Relaxed structures: Ga2Al2P3Cl3

The outermost plane of P on both faces of a (100) film of Ga2Al2P3Cl3 was replaced by N, As or Sb. The film has 20 atoms in its cell. They relaxed, at the in-plane lattice that an earlier step gave it.

A (100) film of Ga2Al2P3Cl3, about 10 Å thick (on the ordered crystal's own axes), relaxed in PBEsol (VASP):
20
Lattice="6.3205 0 0 0 6.1428 0 0 0 21.5763" pbc="T T F"
Cl 4.509 5.586 6.325
P 1.467 0.639 6.508
Al 2.664 4.871 7.447
Ga 5.654 1.197 7.55
P 3.986 2.86 8.204
Cl 0.763 3.664 8.226
Ga 2.112 1.429 8.604
P 0.078 0.525 9.721
Al 5.382 4.415 9.661
Cl 3.245 5.529 9.71
Al 6.221 1.344 11.915
Cl 2.038 2.457 11.867
P 5.204 3.596 11.855
Ga 3.17 4.5 12.973
Cl 4.519 0.593 13.351
P 1.297 5.931 13.372
Ga 5.949 4.268 14.027
Al 2.619 1.8 14.129
P 3.815 3.71 15.068
Cl 0.773 2.514 15.251

A (100) film of Ga2Al2P3Cl3, about 10 Å thick (on the ordered crystal's own axes), with N for the outermost P, relaxed in PBEsol (VASP):
20
Lattice="6.3205 0 0 0 6.1428 0 0 0 21.926" pbc="T T F"
Cl 2.339 4.495 5.542
Cl 5.455 5.88 6.498
Al 3.38 5.577 7.002
N 2.785 0.944 7.81
P 6.246 2.896 7.893
Ga 4.199 2.01 8.081
Ga 1.104 1.056 8.631
Cl 3.289 4.225 8.855
Al 5.713 3.976 9.909
P 0.681 5.799 10.419
P 4.601 2.727 11.507
Al 5.89 0.904 12.017
Cl 1.994 1.153 13.071
Ga 4.179 4.127 13.295
Ga 1.083 5.081 13.845
P 5.357 5.967 14.033
N 2.498 4.015 14.116
Al 1.903 2.506 14.924
Cl 6.148 2.808 15.428
Cl 2.943 1.424 16.384

A (100) film of Ga2Al2P3Cl3, about 10 Å thick (on the ordered crystal's own axes), with As for the outermost P, relaxed in PBEsol (VASP):
20
Lattice="6.3205 0 0 0 6.1428 0 0 0 21.926" pbc="T T F"
Cl 4.525 5.553 6.514
As 1.484 0.665 6.557
Al 2.679 4.827 7.625
Ga 5.622 1.238 7.706
P 3.966 2.855 8.422
Cl 0.754 3.666 8.449
Ga 2.1 1.41 8.79
P 0.058 0.537 9.874
Al 5.373 4.43 9.857
Cl 3.234 5.533 9.899
Cl 2.048 2.462 12.026
Al 6.23 1.359 12.069
P 5.224 3.608 12.052
Ga 3.183 4.481 13.136
Cl 4.529 0.595 13.477
P 1.316 5.927 13.504
Ga 5.981 4.31 14.22
Al 2.604 1.755 14.301
Cl 0.758 2.481 15.412
As 3.799 3.736 15.369

A (100) film of Ga2Al2P3Cl3, about 10 Å thick (on the ordered crystal's own axes), with Sb for the outermost P, relaxed in PBEsol (VASP):
20
Lattice="6.3205 0 0 0 6.1428 0 0 0 21.926" pbc="T T F"
Sb 1.513 0.715 6.325
Cl 4.579 5.483 6.569
Al 2.703 4.748 7.624
Ga 5.581 1.32 7.683
P 3.945 2.848 8.505
Cl 0.749 3.67 8.537
Ga 2.097 1.372 8.809
P 0.032 0.559 9.838
Al 5.362 4.461 9.894
Cl 3.219 5.538 9.924
Al 6.241 1.39 12.032
Cl 2.064 2.467 12.002
P 5.25 3.63 12.088
Ga 3.186 4.444 13.117
Cl 4.534 0.598 13.389
P 1.338 5.919 13.421
Ga 6.023 4.392 14.243
Al 2.58 1.676 14.302
Cl 0.704 2.412 15.357
Sb 3.769 3.787 15.601
